Relaxed structures: Nb2CuCS2

In Nb2CuCS2, every Nb atom was replaced by V, Ta or W. Each began in the structure of Nb2CuCS2, and the atoms and the lattice relaxed within its symmetry.

Nb2CuCS2 (P3m1), relaxed in TPSS (VASP):
{"group": "P3m1", "cell": {"a": 3.364, "c": 9.129}, "sites": [["C", "1a", 0, 0, 0.453], ["Cu", "1b", "1/3", "2/3", 0.999], ["Nb", "1b", "1/3", "2/3", 0.331], ["Nb", "1c", "2/3", "1/3", 0.5785], ["S", "1b", "1/3", "2/3", 0.7582], ["S", "1c", "2/3", "1/3", 0.1401]]}

Nb2CuCS2 (P3m1), relaxed in TM (VASP):
{"group": "P3m1", "cell": {"a": 3.324, "c": 9.056}, "sites": [["C", "1a", 0, 0, 0.4529], ["Cu", "1b", "1/3", "2/3", 0.9995], ["Nb", "1b", "1/3", "2/3", 0.3308], ["Nb", "1c", "2/3", "1/3", 0.5781], ["S", "1b", "1/3", "2/3", 0.7585], ["S", "1c", "2/3", "1/3", 0.1399]]}

Nb2CuCS2 (P3m1), relaxed in HSE12s (our DFT code):
{"group": "P3m1", "cell": {"a": 3.332, "c": 9.102}, "sites": [["C", "1a", 0, 0, 0.4534], ["Cu", "1b", "1/3", "2/3", 0.9961], ["Nb", "1b", "1/3", "2/3", 0.3334], ["Nb", "1c", "2/3", "1/3", 0.5765], ["S", "1b", "1/3", "2/3", 0.753], ["S", "1c", "2/3", "1/3", 0.1475]]}

V2CuCS2 (P3m1), relaxed in PBEsol (our DFT code):
{"group": "P3m1", "cell": {"a": 3.125, "c": 8.75}, "sites": [["C", "1a", 0, 0, 0.4532], ["Cu", "1b", "1/3", "2/3", 0.9935], ["S", "1b", "1/3", "2/3", 0.746], ["S", "1c", "2/3", "1/3", 0.1558], ["V", "1b", "1/3", "2/3", 0.3394], ["V", "1c", "2/3", "1/3", 0.5719]]}

V2CuCS2 (P3m1), relaxed in TPSS (VASP):
{"group": "P3m1", "cell": {"a": 3.157, "c": 8.883}, "sites": [["C", "1a", 0, 0, 0.4537], ["Cu", "1b", "1/3", "2/3", 0.9912], ["S", "1b", "1/3", "2/3", 0.7442], ["S", "1c", "2/3", "1/3", 0.1587], ["V", "1b", "1/3", "2/3", 0.3409], ["V", "1c", "2/3", "1/3", 0.571]]}

V2CuCS2 (P3m1), relaxed in HSE06 (our DFT code):
{"group": "P3m1", "cell": {"a": 3.141, "c": 8.813}, "sites": [["C", "1a", 0, 0, 0.4539], ["Cu", "1b", "1/3", "2/3", 0.9908], ["S", "1b", "1/3", "2/3", 0.7411], ["S", "1c", "2/3", "1/3", 0.1624], ["V", "1b", "1/3", "2/3", 0.3421], ["V", "1c", "2/3", "1/3", 0.5694]]}

V2CuCS2 (P3m1), relaxed in HSE12s (our DFT code):
{"group": "P3m1", "cell": {"a": 3.133, "c": 8.823}, "sites": [["C", "1a", 0, 0, 0.4544], ["Cu", "1b", "1/3", "2/3", 0.9897], ["S", "1b", "1/3", "2/3", 0.7395], ["S", "1c", "2/3", "1/3", 0.1647], ["V", "1b", "1/3", "2/3", 0.343], ["V", "1c", "2/3", "1/3", 0.5685]]}

Ta2CuCS2 (P3m1), relaxed in TPSS (VASP):
{"group": "P3m1", "cell": {"a": 3.345, "c": 9.1}, "sites": [["C", "1a", 0, 0, 0.4533], ["Cu", "1b", "1/3", "2/3", 0.9975], ["S", "1b", "1/3", "2/3", 0.7557], ["S", "1c", "2/3", "1/3", 0.1437], ["Ta", "1b", "1/3", "2/3", 0.3329], ["Ta", "1c", "2/3", "1/3", 0.5767]]}

Ta2CuCS2 (P3m1), relaxed in TM (VASP):
{"group": "P3m1", "cell": {"a": 3.318, "c": 9.048}, "sites": [["C", "1a", 0, 0, 0.4533], ["Cu", "1b", "1/3", "2/3", 0.9979], ["S", "1b", "1/3", "2/3", 0.7572], ["S", "1c", "2/3", "1/3", 0.142], ["Ta", "1b", "1/3", "2/3", 0.3321], ["Ta", "1c", "2/3", "1/3", 0.5773]]}

Ta2CuCS2 (P3m1), relaxed in HSE12s (our DFT code):
{"group": "P3m1", "cell": {"a": 3.334, "c": 9.105}, "sites": [["C", "1a", 0, 0, 0.4536], ["Cu", "1b", "1/3", "2/3", 0.9952], ["S", "1b", "1/3", "2/3", 0.752], ["S", "1c", "2/3", "1/3", 0.1488], ["Ta", "1b", "1/3", "2/3", 0.3343], ["Ta", "1c", "2/3", "1/3", 0.5758]]}

W2CuCS2 (P3m1), relaxed in PBEsol (our DFT code):
{"group": "P3m1", "cell": {"a": 3.344, "c": 8.645}, "sites": [["C", "1a", 0, 0, 0.4483], ["Cu", "1b", "1/3", "2/3", 0.002], ["S", "1b", "1/3", "2/3", 0.7502], ["S", "1c", "2/3", "1/3", 0.1446], ["W", "1b", "1/3", "2/3", 0.3448], ["W", "1c", "2/3", "1/3", 0.5699]]}

W2CuCS2 (P3m1), relaxed in TPSS (VASP):
{"group": "P3m1", "cell": {"a": 3.367, "c": 8.774}, "sites": [["C", "1a", 0, 0, 0.4499], ["Cu", "1b", "1/3", "2/3", 0.999], ["S", "1b", "1/3", "2/3", 0.7474], ["S", "1c", "2/3", "1/3", 0.1496], ["W", "1b", "1/3", "2/3", 0.3466], ["W", "1c", "2/3", "1/3", 0.5673]]}

W2CuCS2 (P3m1), relaxed in TM (VASP):
{"group": "P3m1", "cell": {"a": 3.343, "c": 8.75}, "sites": [["C", "1a", 0, 0, 0.4493], ["Cu", "1b", "1/3", "2/3", 0.9995], ["S", "1b", "1/3", "2/3", 0.7496], ["S", "1c", "2/3", "1/3", 0.147], ["W", "1b", "1/3", "2/3", 0.3455], ["W", "1c", "2/3", "1/3", 0.5689]]}

W2CuCS2 (P3m1), relaxed in HSE06 (our DFT code):
{"group": "P3m1", "cell": {"a": 3.353, "c": 8.778}, "sites": [["C", "1a", 0, 0, 0.4485], ["Cu", "1b", "1/3", "2/3", 0.9975], ["S", "1b", "1/3", "2/3", 0.7453], ["S", "1c", "2/3", "1/3", 0.1527], ["W", "1b", "1/3", "2/3", 0.3478], ["W", "1c", "2/3", "1/3", 0.568]]}

W2CuCS2 (P3m1), relaxed in HSE12s (our DFT code):
{"group": "P3m1", "cell": {"a": 3.346, "c": 8.811}, "sites": [["C", "1a", 0, 0, 0.4489], ["Cu", "1b", "1/3", "2/3", 0.996], ["S", "1b", "1/3", "2/3", 0.7438], ["S", "1c", "2/3", "1/3", 0.1553], ["W", "1b", "1/3", "2/3", 0.3485], ["W", "1c", "2/3", "1/3", 0.5673]]}

W2CuCS2 (P3m1), held on the lattice of Nb2CuCS2, relaxed in r2SCAN (our DFT code):
{"group": "P3m1", "cell": {"a": 3.363, "c": 8.998}, "sites": [["C", "1a", 0, 0, 0.4484], ["Cu", "1b", "1/3", "2/3", 0.9962], ["S", "1b", "1/3", "2/3", 0.7458], ["S", "1c", "2/3", "1/3", 0.1511], ["W", "1b", "1/3", "2/3", 0.3498], ["W", "1c", "2/3", "1/3", 0.5684]]}

W2CuCS2 (P3m1), held on the lattice of Nb2CuCS2, relaxed in PBEsol (our DFT code):
{"group": "P3m1", "cell": {"a": 3.319, "c": 8.974}, "sites": [["C", "1a", 0, 0, 0.4489], ["Cu", "1b", "1/3", "2/3", 0.9964], ["S", "1b", "1/3", "2/3", 0.748], ["S", "1c", "2/3", "1/3", 0.1486], ["W", "1b", "1/3", "2/3", 0.3473], ["W", "1c", "2/3", "1/3", 0.5705]]}

W2CuCS2 (P3m1), held on the lattice of Nb2CuCS2, relaxed in TPSS (VASP):
{"group": "P3m1", "cell": {"a": 3.364, "c": 9.129}, "sites": [["C", "1a", 0, 0, 0.4508], ["Cu", "1b", "1/3", "2/3", 0.9936], ["S", "1b", "1/3", "2/3", 0.7432], ["S", "1c", "2/3", "1/3", 0.1559], ["W", "1b", "1/3", "2/3", 0.35], ["W", "1c", "2/3", "1/3", 0.5664]]}

W2CuCS2 (P3m1), held on the lattice of Nb2CuCS2, relaxed in HSE06 (our DFT code):
{"group": "P3m1", "cell": {"a": 3.337, "c": 9.072}, "sites": [["C", "1a", 0, 0, 0.4494], ["Cu", "1b", "1/3", "2/3", 0.993], ["S", "1b", "1/3", "2/3", 0.742], ["S", "1c", "2/3", "1/3", 0.1581], ["W", "1b", "1/3", "2/3", 0.3503], ["W", "1c", "2/3", "1/3", 0.567]]}

W2CuCS2 (P3m1), held on the lattice of Nb2CuCS2, relaxed in HSE12s (our DFT code):
{"group": "P3m1", "cell": {"a": 3.332, "c": 9.101}, "sites": [["C", "1a", 0, 0, 0.4498], ["Cu", "1b", "1/3", "2/3", 0.9917], ["S", "1b", "1/3", "2/3", 0.7403], ["S", "1c", "2/3", "1/3", 0.1608], ["W", "1b", "1/3", "2/3", 0.351], ["W", "1c", "2/3", "1/3", 0.5661]]}
